Relaxed structures: Sn3Ge7

One point defect at a time was put into Sn3Ge7: Ge vacancy (site 2 of 7); Ge-on-Sn antisite (site 1 of 3). The perfect cell has 30 atoms. Its lattice was held, and the atoms relaxed.

Sn3Ge7 (Cm), relaxed in PBEsol (VASP):
{"group": "Cm", "cell": {"a": 7.244, "b": 4.182, "c": 17.539, "beta": 97.91}, "sites": [["Ge", "2a", 0.0446, 0.5, 0.6342], ["Ge", "2a", 0.1494, 0, 0.4484], ["Ge", "2a", 0.1968, 0, 0.5908], ["Ge", "2a", 0.2542, 0.5, 0.2624], ["Ge", "2a", 0.3016, 0.5, 0.4048], ["Ge", "2a", 0.4064, 0, 0.2192], ["Ge", "2a", 0.4477, 0.5, 0.8426], ["Sn", "2a", 0.0957, 0.5, 0.787], ["Sn", "2a", 0.3558, 0, 0.0671], ["Sn", "2a", 0.4978, 0.5, 0.9935]]}

A neutral Ge vacancy (site 2 of 7) in Sn3Ge7 (Cm), 30-atom cell, relaxed in PBEsol (VASP):
29
Lattice="6.2732 3.6219 0 -6.2732 3.6219 0 -2.0911 1.2073 17.3718" pbc="T T T"
Sn 0.007 0.049 0.036
Sn 2.052 3.591 0.036
Sn -2.031 3.587 0.075
Ge -2.092 3.622 2.735
Ge 2.099 3.622 2.692
Ge 0.004 7.236 2.692
Sn 0.015 2.406 3.718
Sn -2.088 6.049 3.725
Sn 2.082 6.028 3.725
Ge 0.01 2.409 6.419
Ge 2.071 6.03 6.423
Ge -2.096 6.057 6.423
Ge -2.096 1.246 7.218
Ge -4.159 4.816 7.215
Ge -0.036 4.814 7.218
Ge -2.102 1.255 9.73
Ge -4.159 4.816 9.725
Ge -0.047 4.814 9.73
Ge -6.284 3.629 10.418
Ge 2.08 3.628 10.418
Ge -2.109 3.632 10.81
Ge -6.267 3.621 12.899
Ge 2.095 3.617 12.899
Ge -3.957 2.54 13.275
Ge -0.212 2.537 13.297
Ge -2.087 5.779 13.275
Sn 0.049 2.386 15.981
Sn 2.076 6.03 15.969
Sn -2.093 6.053 15.969

A neutral Ge-on-Sn antisite (site 1 of 3) in Sn3Ge7 (Cm), 30-atom cell, relaxed in PBEsol (VASP):
30
Lattice="6.2732 3.6219 0 -6.2732 3.6219 0 -2.0911 1.2073 17.3718" pbc="T T T"
Ge -6.271 3.62 0.065
Sn -2.088 3.621 0.103
Sn 2.094 3.62 0.103
Ge -6.276 3.623 2.555
Ge -2.094 3.624 2.724
Ge 2.088 3.623 2.724
Sn -4.213 2.432 3.651
Sn -0.003 2.382 3.651
Sn -2.064 6.055 3.651
Ge -4.193 2.421 6.323
Ge -0.002 2.4 6.324
Ge -2.079 6.045 6.324
Ge -2.097 1.211 7.102
Ge -4.176 4.832 7.093
Ge 0 4.822 7.093
Ge -2.095 1.21 9.594
Ge -4.178 4.831 9.58
Ge 0 4.825 9.58
Ge -6.268 3.619 10.352
Ge -2.091 3.628 10.362
Ge 2.086 3.619 10.362
Ge -6.269 3.62 12.842
Ge -2.091 3.627 12.849
Ge 2.087 3.619 12.849
Ge -4.171 2.408 13.618
Ge -0.011 2.407 13.618
Ge -2.09 6.05 13.618
Sn -4.093 2.363 16.28
Sn -0.087 2.362 16.28
Sn -2.089 6.138 16.28
